Relaxed structures: CuRhGe

In CuRhGe, one Ge atom in 9 (next to 6 Cu and 3 Rh) was replaced by Al or Sn. All runs used one cell of 27 atoms, in which the atoms and the lattice relaxed.

CuRhGe (P-62m), relaxed in r2SCAN (VASP) (doubtful: two programs disagree under PBEsol):
{"group": "P-62m", "cell": {"a": 6.584, "c": 3.32}, "sites": [["Cu", "3f", 0, 0.6138, 0], ["Ge", "1a", 0, 0, 0], ["Ge", "2d", "1/3", "2/3", 0.5], ["Rh", "3g", 0, 0.2752, 0.5]]}

CuRhGe (started in P-62m), relaxed in PBEsol (VASP) (doubtful: two programs disagree under PBEsol):
{"group": "P31m", "cell": {"a": 6.622, "c": 3.22}, "sites": [["Cu", "3c", 0, 0.6166, 0.5], ["Ge", "1a", 0, 0, 0.4998], ["Ge", "2b", "1/3", "2/3", 0.0005], ["Rh", "3c", 0, 0.2784, 0.9997]]}

Al substituting for Ge (next to 6 Cu and 3 Rh) in CuRhGe (P-62m), 1 in 9, relaxed in r2SCAN (VASP):
{"group": "R3", "cell": {"a": 11.491, "c": 9.751}, "sites": [["Al", "3a", 0, 0, 0.3321], ["Cu", "9b", 0.1989, 0.1251, 0.8335], ["Cu", "9b", 0.2027, 0.7452, 0.8389], ["Cu", "9b", 0.2046, 0.1263, 0.4943], ["Ge", "3a", 0, 0, 0.0109], ["Ge", "3a", 0, 0, 0.6561], ["Ge", "9b", 0.0003, 0.6663, 0.0005], ["Ge", "9b", 0.0016, 0.3279, 0.8332], ["Rh", "9b", 0.0893, 0.5163, 0.9985], ["Rh", "9b", 0.092, 0.2393, 0.008], ["Rh", "9b", 0.0928, 0.5203, 0.3267]]}

Al substituting for Ge (next to 6 Cu and 3 Rh) in CuRhGe (P-62m), 1 in 9, relaxed in PBEsol (VASP) (doubtful: it relaxed to a cell whose proportions differ from the given one's by over 8%):
{"group": "R3", "cell": {"a": 11.857, "c": 8.869}, "sites": [["Al", "3a", 0, 0, 0.9993], ["Cu", "9b", 0.2078, 0.1238, 0.5009], ["Cu", "9b", 0.208, 0.1238, 0.1621], ["Cu", "9b", 0.2089, 0.7515, 0.5037], ["Ge", "3a", 0, 0, 0.3283], ["Ge", "3a", 0, 0, 0.6712], ["Ge", "9b", 0, 0.3329, 0.5001], ["Ge", "9b", 0.0003, 0.6663, 0.9999], ["Rh", "9b", 0.0946, 0.5265, 0.6664], ["Rh", "9b", 0.0969, 0.2355, 0.3331], ["Rh", "9b", 0.0971, 0.2352, 0.6675]]}

Sn substituting for Ge (next to 6 Cu and 3 Rh) in CuRhGe (P-62m), 1 in 9, relaxed in r2SCAN (VASP) (doubtful: two programs disagree under PBEsol):
{"group": "R3", "cell": {"a": 11.505, "c": 9.954}, "sites": [["Cu", "9b", 0.1975, 0.7454, 0.8325], ["Cu", "9b", 0.1992, 0.1259, 0.8343], ["Cu", "9b", 0.2012, 0.7445, 0.1666], ["Ge", "3a", 0, 0, 0.0025], ["Ge", "3a", 0, 0, 0.6611], ["Ge", "9b", 0.0011, 0.6673, 0.6661], ["Ge", "9b", 0.0019, 0.3292, 0.834], ["Rh", "9b", 0.0791, 0.5097, 0.0003], ["Rh", "9b", 0.0909, 0.2399, 0.0054], ["Rh", "9b", 0.0923, 0.2407, 0.6624], ["Sn", "3a", 0, 0, 0.3314]]}

Sn substituting for Ge (next to 6 Cu and 3 Rh) in CuRhGe (P-62m), 1 in 9, relaxed in PBEsol (VASP) (doubtful: two programs disagree under PBEsol):
{"group": "R3", "cell": {"a": 11.606, "c": 9.578}, "sites": [["Cu", "9b", 0.1992, 0.7483, 0.8332], ["Cu", "9b", 0.2006, 0.1252, 0.8343], ["Cu", "9b", 0.2032, 0.747, 0.1657], ["Ge", "3a", 0, 0, 0.0007], ["Ge", "3a", 0, 0, 0.6622], ["Ge", "9b", 0, 0.6656, 0.333], ["Ge", "9b", 0.0032, 0.3287, 0.8341], ["Rh", "9b", 0.0808, 0.5125, 0.0006], ["Rh", "9b", 0.0927, 0.2377, 0.0082], ["Rh", "9b", 0.0932, 0.2388, 0.6597], ["Sn", "3a", 0, 0, 0.3309]]}
